Trigonal Ti3WRu4 from first principles

The starting structure is that of NbRu2Al (Fm-3m), with Nb replaced by equal parts of Ti and W and Al replaced by Ti in one ordered arrangement.

How was it computed?
We optimised the atoms and lattice with plane-wave r2SCAN in our DFT code, keeping the symmetry. We then ran the hybrid HSE06 (our DFT code) on the result. For comparison we relaxed it with PBEsol (our DFT code) and the machine-learned potential SevenNet-0.

Computing times, on virtual CPUs of a shared AMD EPYC server
Method | k-points | One run
r2SCAN (our DFT code) | 9×9×9 | 68 s on 1 CPU
r2SCAN (VASP) | 9×9×9 | not given
PBEsol (our DFT code) | 9×9×9 | 48 s on 1 CPU
r2SCAN+SOC (our DFT code) | 9×9×9 | 1.8 min on 2 CPUs
HSE06 (our DFT code) | 9×9×9 | 90 s on 12 CPUs
HSE12s (our DFT code) | 9×9×9 | 79 s on 12 CPUs
SevenNet-0 | n/a | under 1 s on 1 CPU
One run is the wall time to compute the 8-atom cell from scratch, at fixed geometry with those k-points, plus any analysis of its bands, orbitals and charges, which differs between methods.

HSE06 tends to make a metal's bands too wide and its moments too large, so a GGA is often nearer to measurement. The density of states is a broadened average over interpolated bands, and can be 20% or more from the value at the Fermi level itself.

Where are the atoms?
Trigonal, R-3m (No. 166, hexagonal axes), with a = 4.345 Å, c = 21.309 Å
Ti 6c (0, 0, 0.2491), 3a (0, 0, 0)
Ru 6c (0, 0, 0.3747), 6c (0, 0, 0.1242)
W 3b (0, 0, 1/2)

What is known of its stability?
At 0 K, PBEsol finds no imaginary vibration at the zone centre.

What does the calculation predict?
Property | r2SCAN | HSE06 | PBEsol | SevenNet-0
Formation energy (eV/atom) | −0.549 | n/a | −0.483 | −0.589
Volume per atom (Å³) | 14.52 | n/a | 14.27 | 14.80
Bulk modulus (GPa) | n/a | n/a | 254 | 230
Density of states at E_F (states/eV per atom) | 1.01 | 0.56 | 1.08 | n/a
Shear modulus (GPa) | n/a | n/a | 79 | 48
Debye temperature from elasticity (K) | n/a | n/a | 377 | 297
Highest phonon at Γ (cm⁻¹) | n/a | n/a | 259 | 190

It has no band gap in r2SCAN, and the states at the Fermi level are mainly Ru d and Ti d. It has none in HSE06 or HSE12s either.